Relaxed structures: BaCuSn3

In BaCuSn3, a fraction x of the Sn atoms was replaced by Ge. Every composition used one cell of 5 atoms with 3 of these sites, and the atoms and the lattice relaxed.

BaCuSn3 (I4mm), relaxed in HISS (our DFT code):
{"group": "I4mm", "cell": {"a": 4.906, "c": 11.136}, "sites": [["Ba", "2a", 0, 0, 0.0025], ["Cu", "2a", 0, 0, 0.6455], ["Sn", "2a", 0, 0, 0.4087], ["Sn", "4b", 0, 0.5, 0.251]]}

BaCuSn3 (I4mm), relaxed in LDA (SIESTA):
{"group": "I4mm", "cell": {"a": 4.872, "c": 10.733}, "sites": [["Ba", "2a", 0, 0, 0.9994], ["Cu", "2a", 0, 0, 0.651], ["Sn", "2a", 0, 0, 0.4124], ["Sn", "4b", 0, 0.5, 0.248]]}

BaCuSn2Ge (I4mm), relaxed in PBEsol (our DFT code):
{"group": "I4mm", "cell": {"a": 4.76, "c": 10.581}, "sites": [["Ba", "2a", 0, 0, 0.0007], ["Cu", "2a", 0, 0, 0.6395], ["Ge", "2a", 0, 0, 0.4095], ["Sn", "4b", 0, 0.5, 0.2545]]}

BaCuSn2Ge (I4mm), relaxed in TM (VASP):
{"group": "I4mm", "cell": {"a": 4.744, "c": 10.606}, "sites": [["Ba", "2a", 0, 0, 0.0008], ["Cu", "2a", 0, 0, 0.6392], ["Ge", "2a", 0, 0, 0.4088], ["Sn", "4b", 0, 0.5, 0.255]]}

BaCuSn2Ge (I4mm), relaxed in HSE06 (our DFT code):
{"group": "I4mm", "cell": {"a": 4.792, "c": 10.856}, "sites": [["Ba", "2a", 0, 0, 0.0022], ["Cu", "2a", 0, 0, 0.6369], ["Ge", "2a", 0, 0, 0.4071], ["Sn", "4b", 0, 0.5, 0.2562]]}

BaCuSn2Ge (I4mm), relaxed in HISS (our DFT code):
{"group": "I4mm", "cell": {"a": 4.772, "c": 10.842}, "sites": [["Ba", "2a", 0, 0, 0.0028], ["Cu", "2a", 0, 0, 0.6364], ["Ge", "2a", 0, 0, 0.4062], ["Sn", "4b", 0, 0.5, 0.2567]]}

BaCuSn2Ge (I4mm), relaxed in LDA (SIESTA):
{"group": "I4mm", "cell": {"a": 4.742, "c": 10.486}, "sites": [["Ba", "2a", 0, 0, 0.0012], ["Cu", "2a", 0, 0, 0.6397], ["Ge", "2a", 0, 0, 0.4095], ["Sn", "4b", 0, 0.5, 0.2542]]}

BaCuSnGe2 (I4mm), relaxed in r2SCAN (our DFT code):
{"group": "I4mm", "cell": {"a": 4.714, "c": 10.46}, "sites": [["Ba", "2a", 0, 0, 0.0069], ["Cu", "2a", 0, 0, 0.6566], ["Ge", "4b", 0, 0.5, 0.2488], ["Sn", "2a", 0, 0, 0.3976]]}

BaCuSnGe2 (I4mm), relaxed in PBEsol (our DFT code):
{"group": "I4mm", "cell": {"a": 4.666, "c": 10.305}, "sites": [["Ba", "2a", 0, 0, 0.0056], ["Cu", "2a", 0, 0, 0.6568], ["Ge", "4b", 0, 0.5, 0.248], ["Sn", "2a", 0, 0, 0.4002]]}

BaCuSnGe2 (I4mm), relaxed in HISS (our DFT code):
{"group": "I4mm", "cell": {"a": 4.677, "c": 10.594}, "sites": [["Ba", "2a", 0, 0, 0.0089], ["Cu", "2a", 0, 0, 0.6523], ["Ge", "4b", 0, 0.5, 0.2504], ["Sn", "2a", 0, 0, 0.3966]]}

BaCuGe3 (I4mm), relaxed in TM (VASP):
{"group": "I4mm", "cell": {"a": 4.494, "c": 10.096}, "sites": [["Ba", "2a", 0, 0, 0.0043], ["Cu", "2a", 0, 0, 0.6466], ["Ge", "2a", 0, 0, 0.3975], ["Ge", "4b", 0, 0.5, 0.2551]]}
